Relaxed structures: PdCoO2

In PdCoO2, one O atom in 14 was replaced by N, P or Cl. All runs used one cell of 28 atoms, in which the atoms and the lattice relaxed.

N substituting for O in PdCoO2 (R-3m), 1 in 14, relaxed in PBE:
{"group": "R3", "cell": {"a": 7.574, "c": 17.82}, "sites": [["Co", "3a", 0, 0, 0.072], ["Co", "9b", 0.0464, 0.8136, 0.736], ["Co", "9b", 0.1436, 0.4287, 0.0715], ["N", "3a", 0, 0, 0.685], ["O", "3a", 0, 0, 0.4589], ["O", "9b", 0.0479, 0.8099, 0.3509], ["O", "9b", 0.0506, 0.8126, 0.1258], ["O", "9b", 0.1426, 0.4281, 0.4583], ["O", "9b", 0.1431, 0.4286, 0.6842], ["Pd", "3a", 0, 0, 0.576], ["Pd", "9b", 0.0503, 0.8127, 0.2381], ["Pd", "9b", 0.1434, 0.4294, 0.5714]]}

P substituting for O in PdCoO2 (R-3m), 1 in 14, relaxed in PBE:
{"group": "R3", "cell": {"a": 7.642, "c": 18.161}, "sites": [["Co", "3a", 0, 0, 0.9255], ["Co", "9b", 0.0455, 0.2396, 0.5964], ["Co", "9b", 0.1376, 0.7149, 0.9265], ["O", "3a", 0, 0, 0.5504], ["O", "9b", 0.0484, 0.2385, 0.2071], ["O", "9b", 0.0512, 0.2349, 0.9805], ["O", "9b", 0.1395, 0.7102, 0.3154], ["O", "9b", 0.1565, 0.7282, 0.5382], ["P", "3a", 0, 0, 0.3257], ["Pd", "3a", 0, 0, 0.4409], ["Pd", "9b", 0.05, 0.2373, 0.0943], ["Pd", "9b", 0.1497, 0.7218, 0.4276]]}

Cl substituting for O in PdCoO2 (R-3m), 1 in 14, relaxed in PBE:
{"group": "R3", "cell": {"a": 7.65, "c": 18.182}, "sites": [["Cl", "3a", 0, 0, 0.6756], ["Co", "3a", 0, 0, 0.0732], ["Co", "9b", 0.0499, 0.7991, 0.7417], ["Co", "9b", 0.1397, 0.4276, 0.0705], ["O", "3a", 0, 0, 0.4508], ["O", "9b", 0.0434, 0.8069, 0.3512], ["O", "9b", 0.0539, 0.8158, 0.1272], ["O", "9b", 0.1414, 0.4268, 0.46], ["O", "9b", 0.1478, 0.4323, 0.686], ["Pd", "3a", 0, 0, 0.5579], ["Pd", "9b", 0.0473, 0.8095, 0.2388], ["Pd", "9b", 0.1439, 0.4291, 0.5722]]}
